Relaxed structures: Al8C3Si3

Biaxial strain was applied to Al8C3Si3 in the (001) plane. Positive strain is tensile. Indices refer to the conventional cell of the ordered crystal (Cm). The atoms and the rest of the lattice relaxed, so that the only stress is the imposed one.

Al8C3Si3 (Cm), +1% biaxial strain in the (001) plane, relaxed in PBEsol (VASP):
14
Lattice="0.6274 -3.4572 -0.0001 0.3508 0.0638 6.1961 -9.2055 -3.4583 -0.0182" pbc="T T T"
Al -2.911 -4.1 0.541
Si 0.595 -3.463 0.455
C -5.17 -4.51 0.606
Si -8.623 -5.138 2.149
Al -4.835 -4.449 2.494
C -2.778 -4.076 2.61
Al -0.84 -3.724 2.761
Al -3.236 -2.374 3.686
Si -5.994 -2.874 3.946
Al -8.392 -3.311 4.102
Al -0.814 -1.934 5.32
C -2.738 -2.283 5.702
Al -6.623 -4.774 5.951
Al -4.743 -2.647 6.02

Al8C3Si3 (Cm), +2% biaxial strain in the (001) plane, relaxed in PBEsol (VASP):
14
Lattice="0.6336 -3.4914 0 0.5288 0.096 6.1105 -9.2961 -3.4924 -0.2964" pbc="T T T"
Si 0.521 -3.512 0.307
Al -2.911 -4.135 0.402
C -5.173 -4.546 0.55
Si -8.666 -5.182 1.793
Al -4.776 -4.474 2.431
C -2.722 -4.101 2.46
Al -0.779 -3.748 2.566
Al -3.146 -2.375 3.511
Al -8.381 -3.327 3.629
Si -5.973 -2.888 3.867
Al -0.675 -1.926 5.094
C -2.614 -2.278 5.49
Al -6.451 -4.778 5.754
Al -4.608 -2.64 5.9

Al8C3Si3 (Cm), +3% biaxial strain in the (001) plane, relaxed in PBEsol (VASP):
14
Lattice="0.6398 -3.5257 0 0.6097 0.1107 6.0213 -9.3893 -3.5272 -0.4196" pbc="T T T"
Al -5.162 -2.758 -0.198
Si 0.402 -3.57 0.192
Al -2.918 -4.172 0.353
C -5.167 -4.58 0.541
Si -8.725 -5.229 1.502
Al -4.76 -4.506 2.421
C -2.713 -4.135 2.403
Al -0.758 -3.78 2.496
Al -8.421 -3.353 3.336
Al -3.104 -2.385 3.417
Si -6.033 -2.916 3.814
Al -0.672 -1.944 4.915
C -2.594 -2.292 5.379
Al -6.338 -4.792 5.63

Al8C3Si3 (Cm), +3% biaxial strain in the (001) plane, other dimensions held, relaxed in PBEsol (VASP):
14
Lattice="0.6398 -3.5257 0 0.3341 0.0607 6.2405 -9.3878 -3.5268 0.0194" pbc="T T T"
Si 0.647 -3.524 0.419
C -5.24 -4.594 0.638
Al -3.012 -4.189 0.57
Si -8.898 -5.259 2.172
Al -4.919 -4.535 2.552
C -2.848 -4.159 2.664
Al -0.892 -3.804 2.797
Al -3.294 -2.419 3.741
Si -6.125 -2.933 3.995
Al -8.57 -3.379 4.126
Al -0.87 -1.979 5.413
C -2.824 -2.334 5.784
Al -6.714 -4.862 5.975
Al -4.852 -2.702 6.095
